Computed properties of CaCo2Se4 (Fd-3m)

This crystal was built from CaCo2O4 (Pnma) by relaxing it anew from a structure of space group Fd-3m, then replacing O by Se.

Structure relaxed by r2SCAN in the program VASP. Relaxed separately: PBEsol (Quantum ESPRESSO) and local-orbital PBEsol+U (SIESTA; U = 4 eV on Co 3d).

Computing times, on virtual CPUs of a shared Intel Xeon server
Method | k-points | One run
r2SCAN (VASP) | 4×4×4 | not given
r2SCAN (GPAW) | 4×4×4 | 6.6 min on 8 CPUs
PBEsol (Quantum ESPRESSO) | 4×4×4 | not given
PBEsol+U (SIESTA) | 4×4×4 | not given
TASK (GPAW) | 4×4×4 | 7.1 min on 2 CPUs
One run is the wall time to compute the 14-atom cell from scratch, at fixed geometry with those k-points, plus any analysis of its bands, orbitals and charges, which differs between methods.

The properties listed below are for a state with no moment on Co.

The crystal is cubic (Fd-3m). Its primitive cell in extended XYZ format, in Å:
14
Lattice="0 5.3228 5.3228 5.3228 0 5.3228 5.3228 5.3228 0" pbc="T T T"
Se 6.417 4.228 6.417
Se 6.889 6.889 9.079
Se 9.079 9.079 9.079
Se 9.079 6.889 6.889
Se 4.228 4.228 4.228
Se 4.228 6.417 6.417
Se 6.889 9.079 6.889
Se 6.417 6.417 4.228
Ca 2.661 2.661 2.661
Ca 0 0 0
Co 6.653 6.653 6.653
Co 6.653 3.992 3.992
Co 3.992 3.992 6.653
Co 3.992 6.653 3.992

Band gap (eV): r2SCAN gives 0.95, PBEsol gives 0.55, PBEsol+U gives 0.97
Formation energy (eV/atom): r2SCAN gives −0.646, PBEsol gives −0.559
Volume per atom (Å³): r2SCAN gives 21.54, PBEsol gives 20.72, PBEsol+U gives 21.58
Bulk modulus (GPa): PBEsol gives 81

In r2SCAN the gap is indirect; the valence edge is mainly Se p and Co d; the conduction edge is mainly Co d.

At 0 K, PBEsol finds no imaginary vibration at the zone centre.